Computed properties of Hf2Zr2SnSe10 (R-3m)

Hf2Zr2SnSe10 was built from Hf2Zr2TiO10 (R-3m; itself made from ZrO2 by substitution) by replacing Ti by Sn, then replacing O by Se.

Method
The DFT code relaxed the cell in PBEsol, with the DFT code's soft PAW datasets, plane waves to 420 eV, Gaussian smearing of 0.1 eV. That geometry also served for r2SCAN. A copy was also relaxed with the machine-learned potential MACE-MPA-0.

Computing times, on virtual CPUs of a shared Intel Xeon (Granite Rapids) server
Method | k-points | One run
PBEsol | 8×8×8 | 4.1 min on 4 CPUs
r2SCAN | 8×8×8 | 3.3 min on 4 CPUs
MACE-MPA-0 | n/a | 1.3 s on 1 CPU
One run is the wall time to compute the 15-atom cell from scratch, at fixed geometry with those k-points, plus any analysis of its bands, orbitals and charges, which differs between methods.

An atom moved by 0.8 Å as the cell relaxed, so its bonds may not be those that it was built with. A machine-learned potential finds that this structure, once disturbed, distorts and gains at least 184 meV per atom. The density of states is a broadened average over interpolated bands, and can be 20% or more from the value at the Fermi level itself.

Structure
data_Hf2Zr2SnSe10
_symmetry_space_group_name_H-M 'R-3m'
_symmetry_Int_Tables_number 166
_cell_length_a 4.87
_cell_length_b 4.87
_cell_length_c 50.275
_cell_angle_alpha 90
_cell_angle_beta 90
_cell_angle_gamma 120
loop_
_atom_site_label
_atom_site_fract_x
_atom_site_fract_y
_atom_site_fract_z
Se1 0 0 0.4333
Se2 0 0 0.1445
Se3 0 0 0.2491
Se4 0 0 0.0392
Se5 0 0 0.356
Sn1 0 0 0.5
Zr1 0 0 0.3025
Hf1 0 0 0.0944

Properties
Property | PBEsol | MACE-MPA-0 | r2SCAN
Formation energy (eV/atom) | −0.890 | −0.896 | n/a
Volume per atom (Å³) | 22.95 | 23.03 | n/a
Bulk modulus (GPa) | n/a | 48 | n/a
Density of states within 0.4 eV of E_F (states/eV per atom) | 0.33 | n/a | 0.29

It has no band gap in PBEsol, and the states at the Fermi level are mainly Se p.

Stability
At 0 K, MACE-MPA-0 finds no imaginary vibration in a supercell of 60 atoms.